Crystal record: BaMgNi2Zn2 (P-3m1)

This crystal was modelled from BaMgPt2Zn2 (P-3m1) by replacing Pt by Ni.

We optimised the atoms and lattice with plane-wave r2SCAN in our DFT code, keeping the symmetry. For comparison we relaxed it with the hybrid HSE06 (our DFT code), PBEsol (our DFT code) and the machine-learned potential MACE-MPA-0.

Computing times, on virtual CPUs of a shared AMD EPYC server
Method | k-points | One run
r2SCAN (our DFT code) | 9×9×5 | 45 s on 1 CPU
PBEsol (our DFT code) | 9×9×5 | 32 s on 1 CPU
r2SCAN-L (VASP) | 9×9×5 | not given
r2SCAN+rVV10 (our DFT code) | 9×9×5 | 24 s on 1 CPU
HSE06 (our DFT code) | 7×7×4 | 61 s on 2 CPUs
MACE-MPA-0 | n/a | under 1 s on 1 CPU
PBEsol+DMFT (w2dynamics) | 10×10×6 | not given
One run is the wall time to compute the 6-atom cell from scratch, at fixed geometry with those k-points, plus any analysis of its bands, orbitals and charges, which differs between methods. DMFT's k-points and times are for primitive cells, which can have fewer atoms, and one run covers its bands and all the iterations of its loop.

The properties listed below are for a state with no moment on Ni. HSE06 tends to make a metal's bands too wide and its moments too large, so a GGA is often nearer to measurement. The density of states is a broadened average over interpolated bands, and can be 20% or more from the value at the Fermi level itself.

The crystal is trigonal (P-3m1). Its primitive cell in fractional coordinates:
a, b, c = 4.254, 4.254, 7.529 Å; α, β, γ = 90°, 90°, 120°
Mg 0 0 0.5
Zn 0.3333 0.6667 0.6743
Zn 0.6667 0.3333 0.3257
Ba 0 0 0
Ni 0.3333 0.6667 0.3468
Ni 0.6667 0.3333 0.6532

Property | Method and value
Formation energy (eV/atom) | r2SCAN gives −0.140, HSE06 gives −0.141, PBEsol gives −0.140, MACE-MPA-0 gives −0.170
Volume per atom (Å³) | r2SCAN gives 19.67, HSE06 gives 20.07, PBEsol gives 19.09, MACE-MPA-0 gives 20.49
Bulk modulus (GPa) | HSE06 gives 52, PBEsol gives 61, MACE-MPA-0 gives 52
Density of states at E_F (states/eV per atom) | r2SCAN gives 0.49, HSE06 gives 0.39, PBEsol gives 0.51
Shear modulus (GPa) | PBEsol gives 27, MACE-MPA-0 gives 25
Debye temperature from elasticity (K) | PBEsol gives 265, MACE-MPA-0 gives 257
Highest phonon at Γ (cm⁻¹) | r2SCAN gives 276, HSE06 gives 261, PBEsol gives 276, MACE-MPA-0 gives 239

It has no band gap in r2SCAN. It has none in HSE06 either. Dynamical mean-field theory (PBEsol+DMFT in w2dynamics; U = 8.5 eV and J = 0.93 eV on Ni d) describes the paramagnet at 600 K. Such results depend on U and J. The paramagnet is a Fermi liquid. It has a mass enhancement of 1.1 and no large unscreened d moment.

At 0 K, r2SCAN finds no imaginary vibration at the zone centre.